Orthorhombic Ag2CdSiSe2Te2 from first principles

The starting structure is a calculated one from the Open Quantum Materials Database.

PBEsol: plane-wave DFT (our DFT code), gave the structure
HSE06: hybrid DFT (VASP), at the PBEsol geometry
PET-MAD-S 1.6: machine-learned potential, relaxed for itself

Computing times, on virtual CPUs of a shared AMD EPYC server
Method | k-points | One run
PBEsol (our DFT code) | 7×7×7 | 2 min on 1 CPU
r2SCAN (our DFT code) | 7×7×7 | 2.8 min on 1 CPU
OFR2 (VASP) | 7×7×7 | not given
HISS (our DFT code) | 4×4×4 | 1.8 min on 2 CPUs
HSE06 (VASP) | 4×4×4 | not given
PET-MAD-S 1.6 | n/a | under 1 s on 1 CPU
One run is the wall time to compute the 8-atom cell from scratch, at fixed geometry with those k-points, plus any analysis of its bands, orbitals and charges, which differs between methods.

Spin-orbit coupling is left out of the properties listed below, though the crystal holds Te. For the thermal conductivity, force constants were fitted to randomly displaced supercells, with k-meshes of their own, for the phonons' Boltzmann equation with three-phonon, four-phonon and isotope scattering. The crystal is perfect, ordered and at its 0 K volume, and conduction and scattering by electrons are left out. With PBEsol, half of about 90 measured crystals came within a fifth and nine in ten within a factor of 1.7, not counting the softest and most anharmonic, for which no value is given. Heat that tunnels between modes is added, by Wigner's formula. Where a gap was too narrow for Born charges, long-range dipole forces are left out, which in tests changed a value by up to about 10%. A random alloy can conduct several times less than an ordered one, and tens of times less if its masses differ widely.

Method | Band gap (eV) | Formation energy (eV/atom) | Volume per atom (Å³) | Mean lattice thermal conductivity at 300 K (W/(m K))
PBEsol | 0.03 | −0.202 | 27.67 | 0.808
HSE06 | 0.96 | n/a | n/a | n/a
PET-MAD-S 1.6 | n/a | −0.319 | 28.59 | n/a

The hybrid HISS in our DFT code disagrees on the band gap, giving 1.28 eV.

At 0 K, PBEsol finds no imaginary vibration at the zone centre.

Orthorhombic, Fmm2 (No. 42), with a = 8.436 Å, b = 8.682 Å, c = 12.089 Å
Si 4a (0, 0, 0.7300)
Se 8d (0.278, 0, 0.1170)
Ag 8b (1/4, 1/4, 0.0010)
Cd 4a (0, 0, 0.2326)
Te 8c (0, 0.272, 0.3585)